Relaxed structures: TaPb2CGe2

Hydrostatic pressure was applied to TaPb2CGe2. The atoms and the lattice relaxed at each pressure.

TaPb2CGe2 (P3m1), unstable to distortion according to a learned potential, relaxed in PBE (VASP):
{"group": "P3m1", "cell": {"a": 3.371, "c": 14.013}, "sites": [["C", "1a", 0, 0, 0.1228], ["Ge", "1b", "1/3", "2/3", 0.8095], ["Ge", "1c", "2/3", "1/3", 0.4059], ["Pb", "1b", "1/3", "2/3", 0.0326], ["Pb", "1c", "2/3", "1/3", 0.6187], ["Ta", "1a", 0, 0, 0.2604]]}

TaPb2CGe2 (P3m1), at 0.5 GPa, relaxed in PBE (VASP):
{"group": "P3m1", "cell": {"a": 3.358, "c": 13.971}, "sites": [["C", "1a", 0, 0, 0.1223], ["Ge", "1b", "1/3", "2/3", 0.8104], ["Ge", "1c", "2/3", "1/3", 0.4065], ["Pb", "1b", "1/3", "2/3", 0.0318], ["Pb", "1c", "2/3", "1/3", 0.6187], ["Ta", "1a", 0, 0, 0.2603]]}

TaPb2CGe2 (P3m1), at 1 GPa, relaxed in PBE (VASP):
{"group": "P3m1", "cell": {"a": 3.347, "c": 13.931}, "sites": [["C", "1a", 0, 0, 0.1218], ["Ge", "1b", "1/3", "2/3", 0.8111], ["Ge", "1c", "2/3", "1/3", 0.4071], ["Pb", "1b", "1/3", "2/3", 0.0311], ["Pb", "1c", "2/3", "1/3", 0.6187], ["Ta", "1a", 0, 0, 0.2602]]}

TaPb2CGe2 (P3m1), at 1.5 GPa, relaxed in PBE (VASP):
{"group": "P3m1", "cell": {"a": 3.336, "c": 13.895}, "sites": [["C", "1a", 0, 0, 0.1215], ["Ge", "1b", "1/3", "2/3", 0.8116], ["Ge", "1c", "2/3", "1/3", 0.4076], ["Pb", "1b", "1/3", "2/3", 0.0304], ["Pb", "1c", "2/3", "1/3", 0.6187], ["Ta", "1a", 0, 0, 0.2602]]}
